Crystal record: NaNiAs3O9 (P-6c2)

The starting structure is that of KCoP3O9 (P-6c2), with Co replaced by Ni, P replaced by As, and K replaced by Na.

VASP relaxed the atoms and the lattice in PBE+U, with PBE PAW potentials (O, Na_pv, Ni_pv, As), a 520 eV cutoff, Gaussian smearing of 0.05 eV, U = 6.2 eV on Ni d and 4×4×2 k-points along the computed cell's own vectors. r2SCAN was run once at that geometry, with no U, from the same starting spins. The spins are collinear and spin–orbit coupling is left out, so no moment has an orbital part. An atom's moment is the part within a sphere round it, so the atoms' moments needn't add up to the cell's. In a test, such moments on V to Ni lay typically 0.2 to 0.4 μB from measured ordered moments. In a test, a search of spin orders like the one below ended with antiparallel spins for three in four known antiferromagnets, and with parallel ones for seven in eight ferromagnets.

Computing times, on virtual CPUs of a shared server
Method | k-points | Work | Runs | Total CPU time
PBE+U (VASP) | 4×4×2 | 1 cell of 28 atoms, relaxed | 4 | 1.8 h
r2SCAN (VASP) | 4×4×2 | 1 cell of 28 atoms, fixed geometry | 1 | 59 min
A total includes any relaxation, mostly from another method's geometry, and further runs for band edges, spin states, other properties or references, whose cells and meshes can differ.

The PBE+U formation energy is against the pure elements, each relaxed by the same method but with no U on Ni. It includes the fitted corrections of Wang et al. (2021) that the Materials Project uses: −0.687 eV for each O and −2.541 eV for each Ni. In a test on known compounds, such values lay typically 0.05 eV per atom from measured enthalpies, and over 0.18 in one case of ten. It doesn't show whether the crystal is stable against other compounds.

The crystal is hexagonal (P-6c2). Its 28-atom cell in extended XYZ format, in Å:
28
Lattice="6.8638 0 0 -3.4319 5.9442 0 0 0 10.2442" pbc="T T T"
O 5.236 0.292 2.561
O 3.993 4.388 2.561
O 1.067 1.264 2.561
O 2.871 4.388 7.683
O 5.797 1.264 7.683
O 1.628 0.292 7.683
O 1.769 3.799 1.108
O -0.742 5.577 1.108
O -1.027 2.513 1.108
O 1.769 3.799 4.014
O -0.742 5.577 4.014
O -1.027 2.513 4.014
O 0.742 5.577 6.23
O 1.027 2.513 6.23
O -1.769 3.799 6.23
O 0.742 5.577 9.136
O 1.027 2.513 9.136
O -1.769 3.799 9.136
Na 3.432 1.981 5.122
Na 3.432 1.981 0
Ni 0 3.963 0
Ni 0 3.963 5.122
As 2.214 4.506 2.561
As -1.577 5.609 2.561
As -0.637 1.774 2.561
As 1.577 5.609 7.683
As 0.637 1.774 7.683
As -2.214 4.506 7.683

Spin moments in μB, in the same order of atoms:
PBE+U: 0.00 0.00 0.00 0.00 0.00 0.00 0.02 0.02 0.02 −0.02 −0.02 −0.02 −0.02 −0.02 −0.02 0.02 0.02 0.02 0.00 0.00 1.82 −1.82 0.00 0.00 0.00 0.00 0.00 0.00
r2SCAN: 0.00 0.00 0.00 0.00 0.00 0.00 0.03 0.03 0.03 −0.03 −0.03 −0.03 −0.03 −0.03 −0.03 0.03 0.03 0.03 0.00 0.00 1.72 −1.72 0.00 0.00 0.00 0.00 0.00 0.00

Property | Method and value
Net spin moment of the 28-atom cell | PBE+U gives 0.00 μB, r2SCAN gives 0.00 μB
Formation energy | PBE+U gives −1.660 eV/atom
Volume | PBE+U gives 14.93 Å³ per atom

In PBE+U the state given has antiparallel spins that cancel, and a gap at the computed k-points. Its spins started with sizes of 3 μB on Ni. The crystal was first relaxed from a start with parallel spins, and one other pattern of signs was then tried at that geometry. That lay 4 meV per atom of Ni below the first state, so it was relaxed in its turn and is the one given. The first had parallel spins, with a net moment of 4.00 μB for this cell. So small a difference leaves the true order open. The relaxation kept the symmetry of the atoms and their starting spins. Any distortions of under 0.02 Å were then averaged out.